Crystal record: Hf2ZrScAl6 (C2)

This crystal was built from Zr2Al3 (Fdd2) by making a 4 + 4 superlattice of Zr and Hf (100) planes, then replacing 50% of the Zr by Sc in an ordered pattern.

r2SCAN: meta-GGA DFT (VASP), gave the structure
PBEsol: plane-wave DFT (VASP), relaxed for itself

Computing times, on virtual CPUs of a shared AMD EPYC server
Method | k-points | One run
r2SCAN (VASP) | 6×6×4 | not given
r2SCAN (GPAW) | 6×6×4 | 22 min on 8 CPUs
PBEsol (VASP) | 6×6×4 | not given
One run is the wall time to compute the 20-atom cell from scratch, at fixed geometry with those k-points, plus any analysis of its bands, orbitals and charges, which differs between methods.

The density of states is a broadened average over interpolated bands, and can be 20% or more from the value at the Fermi level itself.

{"space_group": "C2 (No. 5)", "abc_angstrom": [13.871, 5.537, 9.562], "angles": [90, 90.03, 90], "sites": [["Al", "4c", 0.2511, 0.388, 0.2535], ["Al", "2b", 0, 0.1395, 0.5], ["Al", "2a", 0, 0.641, 0], ["Al", "4c", 0.1344, 0.2596, 0.6811], ["Al", "4c", 0.1354, 0.7566, 0.1828], ["Al", "4c", 0.3843, 0.0081, 0.5672], ["Al", "4c", 0.3841, 0.5075, 0.0708], ["Hf", "4c", 0.4471, 0.2516, 0.3213], ["Sc", "4c", 0.0535, 0.2498, 0.1832], ["Hf", "4c", 0.3031, 0.4978, 0.5654], ["Zr", "4c", 0.302, 0.0024, 0.0688]]}

Property | Method and value
Formation energy (eV/atom) | r2SCAN gives −0.486, PBEsol gives −0.440
Volume per atom (Å³) | r2SCAN gives 18.36, PBEsol gives 18.14
Density of states within 0.4 eV of E_F (states/eV per atom) | r2SCAN gives 0.58, PBEsol gives 0.63

It has no band gap in r2SCAN, and the states at the Fermi level are mainly Hf d and Sc d.

At 0 K, the machine-learned potential PET-OMat-S finds no imaginary vibration in a supercell of 80 atoms. Its r2SCAN energy of mixing from HfZrAl3 and HfScAl3 in the C2 structure is +7 meV/atom.